Relaxed structures: ScZrRh2

In ScZrRh2, one Sc atom in 8 was replaced by Nb or W. All runs used one cell of 32 atoms, in which the atoms and the lattice relaxed.

ScZrRh2 (P4/mmm), relaxed in r2SCAN+SOC:
{"group": "P4/mmm", "cell": {"a": 4.628, "c": 3.206}, "sites": [["Rh", "2e", 0, 0.5, 0.5], ["Sc", "1a", 0, 0, 0], ["Zr", "1c", 0.5, 0.5, 0]]}

Nb substituting for Sc in ScZrRh2 (P4/mmm), 1 in 8, relaxed in r2SCAN:
{"group": "I4/mmm", "cell": {"a": 8.982, "c": 13.545}, "sites": [["Nb", "2a", 0, 0, 0], ["Rh", "16n", 0, 0.2445, 0.1351], ["Rh", "16n", 0, 0.2531, 0.379], ["Sc", "2b", 0, 0, 0.5], ["Sc", "4c", 0, 0.5, 0], ["Sc", "4d", 0, 0.5, 0.25], ["Sc", "4e", 0, 0, 0.2592], ["Zr", "8f", 0.25, 0.25, 0.25], ["Zr", "8h", 0.2375, 0.2375, 0]]}

Nb substituting for Sc in ScZrRh2 (P4/mmm), 1 in 8, relaxed in PBEsol:
{"group": "I4/mmm", "cell": {"a": 8.922, "c": 13.402}, "sites": [["Nb", "2a", 0, 0, 0], ["Rh", "16n", 0, 0.2452, 0.1336], ["Rh", "16n", 0, 0.2527, 0.3785], ["Sc", "2b", 0, 0, 0.5], ["Sc", "4c", 0, 0.5, 0], ["Sc", "4d", 0, 0.5, 0.25], ["Sc", "4e", 0, 0, 0.258], ["Zr", "8f", 0.25, 0.25, 0.25], ["Zr", "8h", 0.2392, 0.2392, 0]]}

Nb substituting for Sc in ScZrRh2 (P4/mmm), 1 in 8, relaxed in r2SCAN+SOC:
{"group": "I4/mmm", "cell": {"a": 8.979, "c": 13.56}, "sites": [["Nb", "2a", 0, 0, 0], ["Rh", "16n", 0, 0.2445, 0.1353], ["Rh", "16n", 0, 0.2531, 0.3791], ["Sc", "2b", 0, 0, 0.5], ["Sc", "4c", 0, 0.5, 0], ["Sc", "4d", 0, 0.5, 0.25], ["Sc", "4e", 0, 0, 0.2593], ["Zr", "8f", 0.25, 0.25, 0.25], ["Zr", "8h", 0.2372, 0.2372, 0]]}

Nb substituting for Sc in ScZrRh2 (P4/mmm), 1 in 8, relaxed in HSE06:
{"group": "I4/mmm", "cell": {"a": 8.921, "c": 13.652}, "sites": [["Nb", "2a", 0, 0, 0], ["Rh", "16n", 0, 0.2434, 0.1379], ["Rh", "16n", 0, 0.2536, 0.3798], ["Sc", "2b", 0, 0, 0.5], ["Sc", "4c", 0, 0.5, 0], ["Sc", "4d", 0, 0.5, 0.25], ["Sc", "4e", 0, 0, 0.2613], ["Zr", "8f", 0.25, 0.25, 0.25], ["Zr", "8h", 0.2343, 0.2343, 0]]}

W substituting for Sc in ScZrRh2 (P4/mmm), 1 in 8, relaxed in r2SCAN:
{"group": "I4/mmm", "cell": {"a": 8.946, "c": 13.594}, "sites": [["Rh", "16n", 0, 0.2427, 0.1369], ["Rh", "16n", 0, 0.2538, 0.3792], ["Sc", "2b", 0, 0, 0.5], ["Sc", "4c", 0, 0.5, 0], ["Sc", "4d", 0, 0.5, 0.25], ["Sc", "4e", 0, 0, 0.2607], ["W", "2a", 0, 0, 0], ["Zr", "8f", 0.25, 0.25, 0.25], ["Zr", "8h", 0.2313, 0.2313, 0]]}

W substituting for Sc in ScZrRh2 (P4/mmm), 1 in 8, relaxed in PBEsol:
{"group": "I4/mmm", "cell": {"a": 8.881, "c": 13.468}, "sites": [["Rh", "16n", 0, 0.2433, 0.136], ["Rh", "16n", 0, 0.2535, 0.3791], ["Sc", "2b", 0, 0, 0.5], ["Sc", "4c", 0, 0.5, 0], ["Sc", "4d", 0, 0.5, 0.25], ["Sc", "4e", 0, 0, 0.2599], ["W", "2a", 0, 0, 0], ["Zr", "8f", 0.25, 0.25, 0.25], ["Zr", "8h", 0.2328, 0.2328, 0]]}

W substituting for Sc in ScZrRh2 (P4/mmm), 1 in 8, relaxed in r2SCAN+SOC:
{"group": "I4/mmm", "cell": {"a": 8.948, "c": 13.591}, "sites": [["Rh", "16n", 0, 0.2424, 0.1366], ["Rh", "16n", 0, 0.2538, 0.3793], ["Sc", "2b", 0, 0, 0.5], ["Sc", "4c", 0, 0.5, 0], ["Sc", "4d", 0, 0.5, 0.25], ["Sc", "4e", 0, 0, 0.2607], ["W", "2a", 0, 0, 0], ["Zr", "8f", 0.25, 0.25, 0.25], ["Zr", "8h", 0.2319, 0.2319, 0]]}

W substituting for Sc in ScZrRh2 (P4/mmm), 1 in 8, relaxed in HSE06:
{"group": "I4/mmm", "cell": {"a": 8.898, "c": 13.652}, "sites": [["Rh", "16n", 0, 0.2417, 0.1385], ["Rh", "16n", 0, 0.254, 0.3796], ["Sc", "2b", 0, 0, 0.5], ["Sc", "4c", 0, 0.5, 0], ["Sc", "4d", 0, 0.5, 0.25], ["Sc", "4e", 0, 0, 0.2624], ["W", "2a", 0, 0, 0], ["Zr", "8f", 0.25, 0.25, 0.25], ["Zr", "8h", 0.2295, 0.2295, 0]]}
